Relaxed structures: PdAg

Films of PdAg with (11-20) faces were cut to different thicknesses. Each has the bulk's composition, and bare surfaces. The in-plane lattice was held at the bulk's, and all atoms relaxed.

PdAg (P-6m2), relaxed in r2SCAN (our DFT code):
{"group": "P-6m2", "cell": {"a": 2.82, "c": 4.644}, "sites": [["Ag", "1d", "1/3", "2/3", 0.5], ["Pd", "1a", 0, 0, 0]]}

PdAg (P-6m2), relaxed in PBEsol (our DFT code):
{"group": "P-6m2", "cell": {"a": 2.786, "c": 4.615}, "sites": [["Ag", "1d", "1/3", "2/3", 0.5], ["Pd", "1a", 0, 0, 0]]}

PdAg (P-6m2), relaxed in OFR2 (VASP):
{"group": "P-6m2", "cell": {"a": 2.792, "c": 4.621}, "sites": [["Ag", "1d", "1/3", "2/3", 0.5], ["Pd", "1a", 0, 0, 0]]}

PdAg (P-6m2), relaxed in r2SCAN-L (VASP):
{"group": "P-6m2", "cell": {"a": 2.842, "c": 4.68}, "sites": [["Ag", "1d", "1/3", "2/3", 0.5], ["Pd", "1a", 0, 0, 0]]}

The (11-20) surface of PdAg (P-6m2), 4.2 Å film, relaxed in r2SCAN (our DFT code):
6
Lattice="4.6443 0 0 0 4.8836 0 0 0 15.7861" pbc="T T F"
Ag 2.322 0.853 6.495
Pd 0 2.392 6.6
Ag 2.322 3.311 7.893
Pd 0 4.851 7.893
Pd 0 2.392 9.186
Ag 2.322 0.853 9.291

The (11-20) surface of PdAg (P-6m2), 4.2 Å film, relaxed in PBEsol (our DFT code):
6
Lattice="4.6146 0 0 0 4.8256 0 0 0 15.7861" pbc="T T F"
Ag 2.307 0.844 6.511
Pd 0 2.364 6.616
Ag 2.307 3.272 7.893
Pd 0 4.791 7.893
Pd 0 2.364 9.171
Ag 2.307 0.844 9.275

The (11-20) surface of PdAg (P-6m2), 5.6 Å film, relaxed in r2SCAN (our DFT code):
8
Lattice="4.6443 0 0 0 4.8836 0 0 0 17.1791" pbc="T T F"
Ag 2.322 0.847 6.481
Pd 0 2.383 6.612
Ag 2.322 3.299 7.823
Pd 0 4.866 7.875
Pd 0 2.425 9.304
Ag 2.322 0.857 9.356
Pd 0 4.825 10.567
Ag 2.322 3.289 10.698

The (11-20) surface of PdAg (P-6m2), 5.6 Å film, relaxed in PBEsol (our DFT code):
8
Lattice="4.6146 0 0 0 4.8256 0 0 0 17.1791" pbc="T T F"
Ag 2.307 0.837 6.509
Pd 0 2.357 6.629
Ag 2.307 3.259 7.832
Pd 0 4.807 7.886
Ag 2.307 0.846 9.347
Pd 0 2.394 9.293
Pd 0 4.77 10.55
Ag 2.307 3.25 10.67

The (11-20) surface of PdAg (P-6m2), 5.6 Å film, relaxed in r2SCAN-L (VASP):
8
Lattice="4.6799 0 0 0 4.9222 0 0 0 17.1791" pbc="T T F"
Ag 2.34 0.85 6.456
Pd 0 2.403 6.596
Ag 2.34 3.324 7.815
Pd 0 4.908 7.87
Pd 0 2.447 9.309
Ag 2.34 0.863 9.364
Pd 0 4.864 10.583
Ag 2.34 3.311 10.723

The (11-20) surface of PdAg (P-6m2), 7.0 Å film, relaxed in r2SCAN (our DFT code):
10
Lattice="4.6443 0 0 0 4.8836 0 0 0 18.5722" pbc="T T F"
Ag 2.322 0.842 6.473
Pd 0 2.388 6.652
Ag 2.322 3.296 7.814
Pd 0 4.864 7.875
Ag 2.322 0.83 9.286
Pd 0 2.435 9.286
Pd 0 4.864 10.697
Ag 2.322 3.296 10.758
Pd 0 2.388 11.921
Ag 2.322 0.842 12.099

The (11-20) surface of PdAg (P-6m2), 7.0 Å film, relaxed in PBEsol (our DFT code):
10
Lattice="4.6146 0 0 0 4.8256 0 0 0 18.5722" pbc="T T F"
Ag 2.307 0.833 6.504
Pd 0 2.362 6.68
Ag 2.307 3.256 7.834
Pd 0 4.805 7.889
Ag 2.307 0.82 9.286
Pd 0 2.405 9.286
Ag 2.307 3.256 10.738
Pd 0 4.805 10.683
Pd 0 2.362 11.893
Ag 2.307 0.833 12.069

The (11-20) surface of PdAg (P-6m2), 8.4 Å film, relaxed in r2SCAN (our DFT code):
12
Lattice="4.6443 0 0 0 4.8836 0 0 0 19.9652" pbc="T T F"
Ag 2.322 0.839 6.446
Pd 0 2.374 6.632
Ag 2.322 3.297 7.788
Pd 0 4.859 7.894
Ag 2.322 0.838 9.273
Pd 0 2.444 9.288
Pd 0 0.002 10.677
Ag 2.322 3.28 10.692
Pd 0 2.418 12.071
Ag 2.322 0.855 12.178
Pd 0 4.816 13.333
Ag 2.322 3.28 13.519

The (11-20) surface of PdAg (P-6m2), 8.4 Å film, relaxed in PBEsol (our DFT code):
12
Lattice="4.6146 0 0 0 4.8256 0 0 0 19.9652" pbc="T T F"
Ag 2.307 0.829 6.488
Pd 0 2.349 6.668
Ag 2.307 3.256 7.816
Pd 0 4.801 7.92
Ag 2.307 0.827 9.282
Pd 0 2.415 9.294
Pd 0 0.002 10.671
Ag 2.307 3.24 10.683
Pd 0 2.389 12.045
Ag 2.307 0.843 12.149
Pd 0 4.762 13.297
Ag 2.307 3.241 13.477
